Relaxed structures: Au2CuSbSe4

Hydrostatic pressure was applied to Au2CuSbSe4. The atoms and the lattice relaxed at each pressure.

Au2CuSbSe4 (I-42m), relaxed in r2SCAN+SOC:
{"group": "I-42m", "cell": {"a": 5.841, "c": 11.902}, "sites": [["Au", "4d", 0, 0.5, 0.25], ["Cu", "2a", 0, 0, 0], ["Sb", "2b", 0, 0, 0.5], ["Se", "8i", 0.2302, 0.2302, 0.8772]]}

Au2CuSbSe4 (I-42m), at 0.5 GPa, relaxed in r2SCAN:
{"group": "I-42m", "cell": {"a": 5.803, "c": 12.01}, "sites": [["Au", "4d", 0, 0.5, 0.25], ["Cu", "2a", 0, 0, 0], ["Sb", "2b", 0, 0, 0.5], ["Se", "8i", 0.2312, 0.2312, 0.8784]]}

Au2CuSbSe4 (I-42m), at 0.5 GPa, relaxed in PBEsol:
{"group": "I-42m", "cell": {"a": 5.808, "c": 11.723}, "sites": [["Au", "4d", 0, 0.5, 0.25], ["Cu", "2a", 0, 0, 0], ["Sb", "2b", 0, 0, 0.5], ["Se", "8i", 0.2274, 0.2274, 0.8763]]}

Au2CuSbSe4 (I-42m), at 0.5 GPa, relaxed in r2SCAN+SOC:
{"group": "I-42m", "cell": {"a": 5.825, "c": 11.877}, "sites": [["Au", "4d", 0, 0.5, 0.25], ["Cu", "2a", 0, 0, 0], ["Sb", "2b", 0, 0, 0.5], ["Se", "8i", 0.2301, 0.2301, 0.8772]]}

Au2CuSbSe4 (I-42m), at 0.5 GPa, relaxed in HSE06:
{"group": "I-42m", "cell": {"a": 5.796, "c": 12.099}, "sites": [["Au", "4d", 0, 0.5, 0.25], ["Cu", "2a", 0, 0, 0], ["Sb", "2b", 0, 0, 0.5], ["Se", "8i", 0.2427, 0.2427, 0.8808]]}

Au2CuSbSe4 (I-42m), at 1 GPa, relaxed in r2SCAN:
{"group": "I-42m", "cell": {"a": 5.785, "c": 11.994}, "sites": [["Au", "4d", 0, 0.5, 0.25], ["Cu", "2a", 0, 0, 0], ["Sb", "2b", 0, 0, 0.5], ["Se", "8i", 0.231, 0.231, 0.8785]]}

Au2CuSbSe4 (I-42m), at 1 GPa, relaxed in PBEsol:
{"group": "I-42m", "cell": {"a": 5.793, "c": 11.704}, "sites": [["Au", "4d", 0, 0.5, 0.25], ["Cu", "2a", 0, 0, 0], ["Sb", "2b", 0, 0, 0.5], ["Se", "8i", 0.2274, 0.2274, 0.8764]]}

Au2CuSbSe4 (I-42m), at 1 GPa, relaxed in r2SCAN+SOC:
{"group": "I-42m", "cell": {"a": 5.809, "c": 11.857}, "sites": [["Au", "4d", 0, 0.5, 0.25], ["Cu", "2a", 0, 0, 0], ["Sb", "2b", 0, 0, 0.5], ["Se", "8i", 0.23, 0.23, 0.8773]]}

Au2CuSbSe4 (I-42m), at 1 GPa, relaxed in HSE06:
{"group": "I-42m", "cell": {"a": 5.779, "c": 12.071}, "sites": [["Au", "4d", 0, 0.5, 0.25], ["Cu", "2a", 0, 0, 0], ["Sb", "2b", 0, 0, 0.5], ["Se", "8i", 0.2423, 0.2423, 0.8809]]}

Au2CuSbSe4 (I-42m), at 1.5 GPa, relaxed in r2SCAN:
{"group": "I-42m", "cell": {"a": 5.767, "c": 11.978}, "sites": [["Au", "4d", 0, 0.5, 0.25], ["Cu", "2a", 0, 0, 0], ["Sb", "2b", 0, 0, 0.5], ["Se", "8i", 0.231, 0.231, 0.8786]]}

Au2CuSbSe4 (I-42m), at 1.5 GPa, relaxed in PBEsol:
{"group": "I-42m", "cell": {"a": 5.78, "c": 11.673}, "sites": [["Au", "4d", 0, 0.5, 0.25], ["Cu", "2a", 0, 0, 0], ["Sb", "2b", 0, 0, 0.5], ["Se", "8i", 0.2272, 0.2272, 0.8764]]}

Au2CuSbSe4 (I-42m), at 1.5 GPa, relaxed in r2SCAN+SOC:
{"group": "I-42m", "cell": {"a": 5.794, "c": 11.835}, "sites": [["Au", "4d", 0, 0.5, 0.25], ["Cu", "2a", 0, 0, 0], ["Sb", "2b", 0, 0, 0.5], ["Se", "8i", 0.2299, 0.2299, 0.8773]]}

Au2CuSbSe4 (I-42m), at 1.5 GPa, relaxed in HSE06:
{"group": "I-42m", "cell": {"a": 5.76, "c": 12.053}, "sites": [["Au", "4d", 0, 0.5, 0.25], ["Cu", "2a", 0, 0, 0], ["Sb", "2b", 0, 0, 0.5], ["Se", "8i", 0.2419, 0.2419, 0.8809]]}

Au2CuSbSe4 (I-42m), at 2 GPa, relaxed in r2SCAN:
{"group": "I-42m", "cell": {"a": 5.75, "c": 11.967}, "sites": [["Au", "4d", 0, 0.5, 0.25], ["Cu", "2a", 0, 0, 0], ["Sb", "2b", 0, 0, 0.5], ["Se", "8i", 0.2309, 0.2309, 0.8786]]}

Au2CuSbSe4 (I-42m), at 2 GPa, relaxed in PBEsol:
{"group": "I-42m", "cell": {"a": 5.767, "c": 11.65}, "sites": [["Au", "4d", 0, 0.5, 0.25], ["Cu", "2a", 0, 0, 0], ["Sb", "2b", 0, 0, 0.5], ["Se", "8i", 0.2271, 0.2271, 0.8765]]}

Au2CuSbSe4 (I-42m), at 2 GPa, relaxed in r2SCAN+SOC:
{"group": "I-42m", "cell": {"a": 5.778, "c": 11.816}, "sites": [["Au", "4d", 0, 0.5, 0.25], ["Cu", "2a", 0, 0, 0], ["Sb", "2b", 0, 0, 0.5], ["Se", "8i", 0.2298, 0.2298, 0.8774]]}

Au2CuSbSe4 (I-42m), at 2 GPa, relaxed in HSE06:
{"group": "I-42m", "cell": {"a": 5.743, "c": 12.033}, "sites": [["Au", "4d", 0, 0.5, 0.25], ["Cu", "2a", 0, 0, 0], ["Sb", "2b", 0, 0, 0.5], ["Se", "8i", 0.2416, 0.2416, 0.8809]]}
